Relaxed structures: Sc2Ge2O7

The amount of V in Sc2Ge2O7 was varied, by putting it in place of one Ge atom in cells of 44 and 22 atoms. In each cell the atoms and the lattice relaxed.

V substituting for Ge in Sc2Ge2O7 (C2/m), 12.5% V, spin-polarized, relaxed in HSE06:
44
Lattice="4.3027 4.3765 -4.8288 4.3027 -4.3765 -4.8288 -4.3977 0 -9.6312" pbc="T T T"
O 3.815 0 -16.856
Ge 2.148 0 -16.448
O 1.841 -1.431 -15.482
O 1.841 1.431 -15.482
O 1.226 -2.854 -13.503
O 4.476 -1.446 -13.483
O 4.476 1.446 -13.483
O 1.226 2.854 -13.503
O 0.158 0 -13.153
O 6.718 0 -13.137
Ge 4.253 0 -12.514
O 2.591 0 -12.085
Ge 0.945 0 -11.569
Ge 7.492 0 -11.565
O -1.373 0 -10.951
O 5.055 0 -10.951
O 0.78 -1.457 -10.604
O 0.78 1.457 -10.604
Sc -1.146 -1.698 -9.662
Sc -1.146 1.698 -9.662
Sc 2.109 -2.726 -9.62
Sc 5.355 -1.648 -9.63
Sc 5.355 1.648 -9.63
Sc 2.109 2.726 -9.62
O 3.441 -1.454 -8.649
O 3.441 1.454 -8.649
O -1.038 0 -8.282
O 5.686 0 -8.345
V -3.093 0 -7.777
Ge 3.148 0 -7.715
O 1.437 0 -7.489
Ge -0.128 0 -6.737
O -2.39 0 -6.065
O 3.892 0 -6.127
O 2.96 -2.918 -5.795
O -0.24 -1.463 -5.786
O -0.24 1.463 -5.786
O 2.96 2.918 -5.795
Sc 4.284 -1.636 -4.856
Sc 4.284 1.636 -4.856
O 2.364 -1.451 -3.836
O 2.364 1.451 -3.836
Ge 2.182 0 -2.875
O 0.57 0 -2.267

V substituting for Ge in Sc2Ge2O7 (C2/m), 12.5% V, spin-polarized, relaxed in PBEsol:
44
Lattice="4.2429 4.3753 -4.8225 4.2429 -4.3753 -4.8225 -4.4115 0 -9.6859" pbc="T T T"
O 3.76 0 -16.693
Ge 2.036 0 -16.479
O 1.729 -1.453 -15.517
O 1.729 1.453 -15.517
O 1.108 -2.851 -13.536
O 4.393 -1.455 -13.496
O 4.393 1.455 -13.496
O 1.108 2.851 -13.536
O -0.041 0 -13.197
O 6.663 0 -13.172
Ge 4.105 0 -12.531
O 2.384 0 -12.365
Ge 0.803 0 -11.599
Ge 7.439 0 -11.594
O -1.309 0 -10.992
O 4.867 0 -10.945
O 0.754 -1.48 -10.627
O 0.754 1.48 -10.627
Sc -1.181 -1.713 -9.682
Sc -1.181 1.713 -9.682
Sc 2.065 -2.709 -9.62
Sc 5.258 -1.633 -9.644
Sc 5.258 1.633 -9.644
Sc 2.065 2.709 -9.62
O 3.376 -1.463 -8.634
O 3.376 1.463 -8.634
O -1.088 0 -8.357
O 5.647 0 -8.363
V -3.102 0 -7.814
Ge 3.05 0 -7.703
O 1.331 0 -7.536
Ge -0.244 0 -6.738
O -2.291 0 -6.134
O 3.835 0 -6.123
O 2.891 -2.911 -5.836
O -0.264 -1.501 -5.804
O -0.264 1.501 -5.804
O 2.891 2.911 -5.836
Sc 4.208 -1.657 -4.878
Sc 4.208 1.657 -4.878
O 2.303 -1.484 -3.851
O 2.303 1.484 -3.851
Ge 2.247 0 -2.897
O 0.675 0 -2.109

V substituting for Ge in Sc2Ge2O7 (C2/m), 12.5% V, spin-polarized, relaxed in r2SCAN:
44
Lattice="4.3066 4.3678 -4.8234 4.3066 -4.3678 -4.8234 -4.4239 0 -9.6403" pbc="T T T"
O 3.817 0 -16.773
Ge 2.129 0 -16.45
O 1.809 -1.437 -15.489
O 1.809 1.437 -15.489
O 1.201 -2.837 -13.494
O 4.479 -1.448 -13.473
O 4.479 1.448 -13.473
O 1.201 2.837 -13.494
O 0.118 0 -13.161
O 6.742 0 -13.139
Ge 4.234 0 -12.507
O 2.554 0 -12.151
Ge 0.921 0 -11.582
Ge 7.509 0 -11.566
O -1.377 0 -10.952
O 5.022 0 -10.94
O 0.772 -1.46 -10.613
O 0.772 1.46 -10.613
Sc -1.161 -1.703 -9.666
Sc -1.161 1.703 -9.666
Sc 2.106 -2.713 -9.617
Sc 5.354 -1.646 -9.626
Sc 5.354 1.646 -9.626
Sc 2.106 2.713 -9.617
O 3.445 -1.455 -8.634
O 3.445 1.455 -8.634
O -1.056 0 -8.298
O 5.714 0 -8.348
V -3.111 0 -7.776
Ge 3.131 0 -7.706
O 1.415 0 -7.517
Ge -0.149 0 -6.747
O -2.38 0 -6.07
O 3.88 0 -6.12
O 2.948 -2.907 -5.806
O -0.246 -1.47 -5.799
O -0.246 1.47 -5.799
O 2.948 2.907 -5.806
Sc 4.282 -1.639 -4.856
Sc 4.282 1.639 -4.856
O 2.358 -1.456 -3.825
O 2.358 1.456 -3.825
Ge 2.193 0 -2.865
O 0.593 0 -2.21

V substituting for Ge in Sc2Ge2O7 (C2/m), 12.5% V, spin-polarized, relaxed in r2SCAN+D3(BJ)-ATM:
44
Lattice="4.2902 4.3572 -4.8118 4.2902 -4.3572 -4.8118 -4.4238 0 -9.6321" pbc="T T T"
O 3.799 0 -16.708
Ge 2.104 0 -16.425
O 1.781 -1.438 -15.47
O 1.781 1.438 -15.47
O 1.177 -2.827 -13.471
O 1.177 2.827 -13.471
O 4.456 -1.445 -13.446
O 4.456 1.445 -13.446
O 0.096 0 -13.15
O 6.729 0 -13.121
Ge 4.202 0 -12.482
O 2.521 0 -12.147
Ge 0.89 0 -11.567
Ge 7.48 0 -11.544
O -1.363 0 -10.945
O 4.992 0 -10.919
O 0.761 -1.462 -10.601
O 0.761 1.462 -10.601
Sc -1.168 -1.705 -9.655
Sc -1.168 1.705 -9.655
Sc 2.094 -2.702 -9.599
Sc 5.329 -1.642 -9.608
Sc 5.329 1.642 -9.608
Sc 2.094 2.702 -9.599
O 3.428 -1.453 -8.612
O 3.428 1.453 -8.612
O -1.064 0 -8.299
O 5.703 0 -8.336
V -3.111 0 -7.769
Ge 3.104 0 -7.687
O 1.391 0 -7.512
Ge -0.175 0 -6.738
O -2.358 0 -6.073
O 3.859 0 -6.107
O 2.928 -2.895 -5.803
O -0.252 -1.474 -5.797
O -0.252 1.474 -5.797
O 2.928 2.895 -5.803
Sc 4.263 -1.638 -4.849
Sc 4.263 1.638 -4.849
O 2.343 -1.455 -3.814
O 2.343 1.455 -3.814
Ge 2.188 0 -2.856
O 0.604 0 -2.16

V substituting for Ge in Sc2Ge2O7 (C2/m), 25% V, spin-polarized, relaxed in HSE06:
22
Lattice="-6.479 0 0.0112 2.1926 -4.3713 4.8533 2.1926 4.3713 4.8533" pbc="T T T"
O -3.086 0 1.406
V -5.209 0 1.964
O -0.498 0 2.253
Ge -2.094 0 2.878
O -4.652 0 3.64
O 0.88 -2.929 3.888
O -2.35 -1.426 3.857
O -2.35 1.426 3.857
O 0.88 2.929 3.888
Sc -1.063 -2.692 4.856
Sc 2.183 -1.66 4.887
Sc 2.183 1.66 4.887
Sc -1.063 2.692 4.856
O -2.946 -2.886 5.807
O -2.946 2.886 5.807
O 0.274 -1.466 5.857
O 0.274 1.466 5.857
O 2.4 0 6.246
Ge 0.109 0 6.816
O -1.586 0 7.173
Ge 3.29 0 7.772
O 0.819 0 8.433

V substituting for Ge in Sc2Ge2O7 (C2/m), 25% V, spin-polarized, relaxed in PBEsol:
22
Lattice="-6.4479 0 0.0062 2.1858 -4.3693 4.8595 2.1858 4.3693 4.8595" pbc="T T T"
O -3.07 0 1.394
V -5.188 0 1.963
O -0.488 0 2.297
Ge -2.112 0 2.899
O -4.577 0 3.646
O 0.893 -2.927 3.889
O -2.341 -1.45 3.867
O -2.341 1.45 3.867
O 0.893 2.927 3.889
Sc -1.054 -2.697 4.87
Sc 2.176 -1.664 4.889
Sc 2.176 1.664 4.889
Sc -1.054 2.697 4.87
O -2.93 -2.869 5.834
O -2.93 2.869 5.834
O 0.291 -1.498 5.861
O 0.291 1.498 5.861
O 2.32 0 6.282
Ge 0.163 0 6.809
O -1.59 0 7.011
Ge 3.312 0 7.767
O 0.771 0 8.48

V substituting for Ge in Sc2Ge2O7 (C2/m), 25% V, spin-polarized, relaxed in r2SCAN:
22
Lattice="-6.5015 0 0.0064 2.2039 -4.3619 4.8566 2.2039 4.3619 4.8566" pbc="T T T"
O -3.096 0 1.4
V -5.22 0 1.972
O -0.501 0 2.24
Ge -2.097 0 2.868
O -4.672 0 3.653
O -2.36 -1.427 3.849
O -2.36 1.427 3.849
O 0.888 -2.922 3.883
O 0.888 2.922 3.883
Sc -1.063 -2.681 4.858
Sc 2.194 -1.665 4.897
Sc 2.194 1.665 4.897
Sc -1.063 2.681 4.858
O -2.943 -2.865 5.82
O -2.943 2.865 5.82
O 0.285 -1.473 5.869
O 0.285 1.473 5.869
O 2.403 0 6.256
Ge 0.119 0 6.824
O -1.592 0 7.129
Ge 3.32 0 7.767
O 0.804 0 8.45

V substituting for Ge in Sc2Ge2O7 (C2/m), 25% V, spin-polarized, relaxed in r2SCAN+D3(BJ)-ATM:
22
Lattice="-6.4935 0 0.0014 2.2049 -4.3486 4.8504 2.2049 4.3486 4.8504" pbc="T T T"
O -3.092 0 1.393
V -5.209 0 1.967
O -0.5 0 2.226
Ge -2.093 0 2.857
O -4.667 0 3.647
O -2.356 -1.426 3.837
O -2.356 1.426 3.837
O 0.887 -2.908 3.874
O 0.887 2.908 3.874
Sc -1.058 -2.67 4.849
Sc -1.058 2.67 4.849
Sc 2.195 -1.663 4.891
Sc 2.195 1.663 4.891
O -2.932 -2.85 5.814
O -2.932 2.85 5.814
O 0.29 -1.473 5.865
O 0.29 1.473 5.865
O 2.406 0 6.244
Ge 0.125 0 6.816
O -1.583 0 7.122
Ge 3.318 0 7.755
O 0.813 0 8.438
